Relaxed structures: TiPtGe

In TiPtGe, every Ti atom was replaced by Zr or Hf. Each began in the structure of TiPtGe, and the atoms and the lattice relaxed within its symmetry.

ZrPtGe (F-43m), relaxed in PBE (VASP):
{"group": "F-43m", "cell": {"a": 6.203}, "sites": [["Ge", "4b", 0, 0, 0.5], ["Pt", "4c", 0.25, 0.25, 0.25], ["Zr", "4a", 0, 0, 0]]}

ZrPtGe (F-43m), held on the lattice of TiPtGe, relaxed in PBE (VASP):
{"group": "F-43m", "cell": {"a": 5.988}, "sites": [["Ge", "4b", 0, 0, 0.5], ["Pt", "4c", 0.25, 0.25, 0.25], ["Zr", "4a", 0, 0, 0]]}
